SnGe3Pb6 (Imm2)

This crystal was built from SnGe3Si6 (Imm2; itself made from Si by substitution) by replacing Si by Pb.

Structure relaxed by r2SCAN in the program VASP. Relaxed separately: PBEsol (VASP) and the machine-learned potential PET-MAD-S 1.6.

Computing times, on virtual CPUs of a shared Intel Xeon server
Method | k-points | One run
r2SCAN (VASP) | 7×7×7 | 3.1 min on 16 CPUs
PBEsol (VASP) | 7×7×7 | 3.4 min on 6 CPUs
MS0 (VASP) | 7×7×7 | 8.3 min on 8 CPUs
HSE06 (VASP) | 4×4×4 | 79 min on 16 CPUs
PET-MAD-S 1.6 | n/a | under 1 s on 1 CPU
One run is the wall time to compute the 10-atom cell from scratch, at fixed geometry with those k-points, plus any analysis of its bands, orbitals and charges, which differs between methods.

The density of states is a broadened average over interpolated bands, and can be 20% or more from the value at the Fermi level itself.

data_SnGe3Pb6
_symmetry_space_group_name_H-M 'Imm2'
_symmetry_Int_Tables_number 44
_cell_length_a 4.551
_cell_length_b 4.577
_cell_length_c 33.729
_cell_angle_alpha 90
_cell_angle_beta 90
_cell_angle_gamma 90
loop_
_atom_site_label
_atom_site_fract_x
_atom_site_fract_y
_atom_site_fract_z
Pb1 0.5 0 0.2545
Pb2 0 0 0.3119
Pb3 0 0.5 0.142
Pb4 0 0 0.6995
Pb5 0.5 0 0.0489
Pb6 0 0 0.4919
Ge1 0 0.5 0.3582
Ge2 0 0 0.0953
Ge3 0.5 0 0.4457
Sn1 0 0 0.902

Property | Method and value
Formation energy (eV/atom) | r2SCAN gives 0.195, PBEsol gives 0.270, PET-MAD-S 1.6 gives 0.191
Volume per atom (Å³) | r2SCAN gives 35.13, PBEsol gives 34.63, PET-MAD-S 1.6 gives 34.98
Bulk modulus (GPa) | PET-MAD-S 1.6 gives 41
Density of states at E_F (states/eV per atom) | r2SCAN gives 0.19, PBEsol gives 0.21

It has no band gap in r2SCAN, and the states at the Fermi level are mainly Pb p.

At 0 K, PET-MAD-S 1.6 finds no imaginary vibration in a supercell of 40 atoms. In r2SCAN it is unstable against its elements.